Relaxed structures: Ru2B3

Films of Ru2B3 with (10-10) faces were cut to different thicknesses. Each has the bulk's composition, and bare surfaces. The in-plane lattice was held at the bulk's, and all atoms relaxed.

The (10-10) surface of Ru2B3 (P63/mmc), 5.0 Å film, relaxed in PBEsol:
20
Lattice="12.749 0 0 0 2.8915 0 0 0 16.3388" pbc="T T F"
Ru 1.74 1.446 6.607
Ru 4.634 1.446 6.607
B 6.758 1.446 6.61
B 12.365 1.446 6.61
B 9.562 1.446 6.656
B 3.187 0 7.208
B 0.345 0 7.273
B 6.029 0 7.273
Ru 8.182 0 7.342
Ru 10.941 0 7.342
Ru 1.808 0 8.997
Ru 4.567 0 8.997
B 6.719 0 9.066
B 9.562 0 9.131
B 12.404 0 9.066
B 0.383 1.446 9.729
B 3.187 1.446 9.683
B 5.991 1.446 9.729
Ru 8.115 1.446 9.732
Ru 11.009 1.446 9.732

The (10-10) surface of Ru2B3 (P63/mmc), 7.5 Å film, relaxed in PBEsol:
30
Lattice="12.749 0 0 0 2.8915 0 0 0 18.8429" pbc="T T F"
Ru 1.747 1.446 6.617
Ru 4.628 1.446 6.617
B 6.753 1.446 6.596
B 12.371 1.446 6.596
B 9.562 1.446 6.664
B 3.187 0 7.234
B 0.35 0 7.267
B 6.024 0 7.267
Ru 8.181 0 7.353
Ru 10.942 0 7.353
Ru 1.778 0 9.002
Ru 4.597 0 9.002
B 6.758 0 9.002
B 12.366 0 9.002
B 9.562 0 9.056
B 0.383 1.446 9.841
B 3.187 1.446 9.787
B 5.991 1.446 9.841
Ru 8.152 1.446 9.841
Ru 10.971 1.446 9.841
Ru 1.806 1.446 11.49
Ru 4.568 1.446 11.49
B 6.725 1.446 11.576
B 9.562 1.446 11.609
B 12.399 1.446 11.576
B 0.378 0 12.247
B 3.187 0 12.179
B 5.996 0 12.247
Ru 8.121 0 12.226
Ru 11.002 0 12.226

The (10-10) surface of Ru2B3 (P63/mmc), 10.0 Å film, relaxed in PBEsol:
40
Lattice="12.749 0 0 0 2.8915 0 0 0 21.347" pbc="T T F"
Ru 1.748 1.446 6.627
Ru 4.627 1.446 6.627
B 6.751 1.446 6.596
B 12.373 1.446 6.596
B 9.562 1.446 6.651
B 3.187 0 7.244
B 0.351 0 7.268
B 6.024 0 7.268
Ru 8.182 0 7.347
Ru 10.941 0 7.347
Ru 1.776 0 9.013
Ru 4.599 0 9.013
B 6.763 0 8.998
B 9.562 0 9.042
B 12.36 0 8.998
B 0.385 1.446 9.834
B 3.187 1.446 9.81
B 5.989 1.446 9.834
Ru 8.16 1.446 9.857
Ru 10.964 1.446 9.857
Ru 1.785 1.446 11.49
Ru 4.589 1.446 11.49
B 6.76 1.446 11.513
B 9.562 1.446 11.537
B 12.363 1.446 11.513
B 0.389 0 12.349
B 3.187 0 12.305
B 5.986 0 12.349
Ru 8.15 0 12.334
Ru 10.973 0 12.334
Ru 1.808 0 14
Ru 4.567 0 14
B 6.725 0 14.079
B 9.562 0 14.103
B 12.398 0 14.079
B 3.187 1.446 14.696
Ru 8.122 1.446 14.72
Ru 11.001 1.446 14.72
B 0.376 1.446 14.751
B 5.998 1.446 14.751
